Relaxed structures: SrCaTi2O6

Biaxial strain was applied to SrCaTi2O6 in the (001) plane. Positive strain is tensile. The atoms and the rest of the lattice relaxed, so that the only stress is the imposed one.

SrCaTi2O6 (P4mm), +1.2% biaxial strain in the (001) plane, relaxed in PBEsol (Quantum ESPRESSO) (doubtful):
{"group": "P4mm", "cell": {"a": 3.902, "c": 7.743}, "sites": [["Ca", "1a", 0, 0, 0.5369], ["O", "1b", 0.5, 0.5, 0.013], ["O", "1b", 0.5, 0.5, 0.5157], ["O", "2c", 0, 0.5, 0.2655], ["O", "2c", 0, 0.5, 0.7556], ["Sr", "1a", 0, 0, 0.0309], ["Ti", "1b", 0.5, 0.5, 0.2788], ["Ti", "1b", 0.5, 0.5, 0.7726]]}

SrCaTi2O6 (P4mm), +2.4% biaxial strain in the (001) plane, relaxed in PBEsol (Quantum ESPRESSO) (doubtful):
{"group": "P4mm", "cell": {"a": 3.949, "c": 7.67}, "sites": [["Ca", "1a", 0, 0, 0.5329], ["O", "1b", 0.5, 0.5, 0.0147], ["O", "1b", 0.5, 0.5, 0.5165], ["O", "2c", 0, 0.5, 0.2678], ["O", "2c", 0, 0.5, 0.7577], ["Sr", "1a", 0, 0, 0.0283], ["Ti", "1b", 0.5, 0.5, 0.2764], ["Ti", "1b", 0.5, 0.5, 0.7705]]}

SrCaTi2O6 (P4mm), +3.6% biaxial strain in the (001) plane, relaxed in PBEsol (Quantum ESPRESSO) (doubtful):
{"group": "P4mm", "cell": {"a": 3.995, "c": 7.607}, "sites": [["Ca", "1a", 0, 0, 0.5246], ["O", "1b", 0.5, 0.5, 0.0174], ["O", "1b", 0.5, 0.5, 0.518], ["O", "2c", 0, 0.5, 0.2718], ["O", "2c", 0, 0.5, 0.7614], ["Sr", "1a", 0, 0, 0.0228], ["Ti", "1b", 0.5, 0.5, 0.2732], ["Ti", "1b", 0.5, 0.5, 0.7677]]}

SrCaTi2O6 (P4mm), +3.6% biaxial strain in the (001) plane, relaxed in r2SCAN (VASP):
{"group": "P4mm", "cell": {"a": 4.023, "c": 7.632}, "sites": [["Ca", "1a", 0, 0, 0.5189], ["O", "1b", 0.5, 0.5, 0.0191], ["O", "1b", 0.5, 0.5, 0.519], ["O", "2c", 0, 0.5, 0.2744], ["O", "2c", 0, 0.5, 0.7634], ["Sr", "1a", 0, 0, 0.019], ["Ti", "1b", 0.5, 0.5, 0.2721], ["Ti", "1b", 0.5, 0.5, 0.7664]]}

SrCaTi2O6 (P4mm), +3.6% biaxial strain in the (001) plane, other dimensions held, relaxed in PBEsol (Quantum ESPRESSO) (doubtful):
{"group": "P4mm", "cell": {"a": 3.995, "c": 7.843}, "sites": [["Ca", "1a", 0, 0, 0.552], ["O", "1b", 0.5, 0.5, 0.0073], ["O", "1b", 0.5, 0.5, 0.512], ["O", "2c", 0, 0.5, 0.26], ["O", "2c", 0, 0.5, 0.751], ["Sr", "1a", 0, 0, 0.0415], ["Ti", "1b", 0.5, 0.5, 0.2812], ["Ti", "1b", 0.5, 0.5, 0.7742]]}

SrCaTi2O6 (P4mm), +3.6% biaxial strain in the (001) plane, other dimensions held, relaxed in r2SCAN (VASP):
{"group": "P4mm", "cell": {"a": 4.023, "c": 7.797}, "sites": [["Ca", "1a", 0, 0, 0.5349], ["O", "1b", 0.5, 0.5, 0.0126], ["O", "1b", 0.5, 0.5, 0.5151], ["O", "2c", 0, 0.5, 0.2672], ["O", "2c", 0, 0.5, 0.7566], ["Sr", "1a", 0, 0, 0.0304], ["Ti", "1b", 0.5, 0.5, 0.2779], ["Ti", "1b", 0.5, 0.5, 0.7716]]}
